Crystal record: Cs4Si2As3P (Cm)

Cs4Si2As3P was modelled from Cs2SiP2 (Ibam) by replacing 75% of the P by As in an ordered pattern.

The geometry is from PBEsol (GPAW, 350 eV cutoff) under symmetry constraints. Single-point runs followed with the hybrid HSE06@PBE (GPAW). Values from the machine-learned potential MACE-MPA-0 follow a separate relaxation.

Computing times, on virtual CPUs of a shared server
Method | k-points | One run
PBEsol (GPAW) | 5×5×5 | 2.8 min on 4 CPUs
HSE06@PBE (GPAW) | 3×3×3 | 4.1 min on 4 CPUs
MACE-MPA-0 | n/a | under 1 s on 1 CPU
One run is the wall time to compute the 10-atom cell from scratch, at fixed geometry with those k-points, plus any analysis of its bands, orbitals and charges, which differs between methods.

The HSE06@PBE k-mesh misses a band edge, which was reached by a step of 0.44 eV along the PBEsol bands. The formation energy's elemental references include orthorhombic P. In PBEsol, the conduction edge lies off the points of symmetry and was only roughly located, which at times puts the electron mass 10% or more off.

{"space_group": "Cm (No. 8)", "abc_angstrom": [16.048, 6.349, 7.511], "angles": [90, 116.73, 90], "sites": [["Si", "4b", 0.4986, 0.2542, 0.4999], ["As", "2a", 0.5909, 0, 0.7473], ["P", "2a", 0.9115, 0, 0.5624], ["As", "2a", 0.0931, 0, 0.4307], ["As", "2a", 0.4056, 0, 0.2548], ["Cs", "2a", 0.1421, 0, 0.972], ["Cs", "2a", 0.8563, 0, 0.0249], ["Cs", "2a", 0.3537, 0, 0.6899], ["Cs", "2a", 0.6496, 0, 0.3183]]}

Property | Method and value
Band gap (eV) | PBEsol gives 1.07, HSE06@PBE gives 1.84
Formation energy (eV/atom) | PBEsol gives −0.494, MACE-MPA-0 gives −0.479
Volume per atom (Å³) | PBEsol gives 34.18, MACE-MPA-0 gives 34.99
Bulk modulus (GPa) | MACE-MPA-0 gives 23
Harmonic-mean electron mass (m_e) | PBEsol gives 0.560

In PBEsol the gap is indirect; the valence edge is mainly As p.

At 0 K, MACE-MPA-0 finds no imaginary vibration in a supercell of 80 atoms.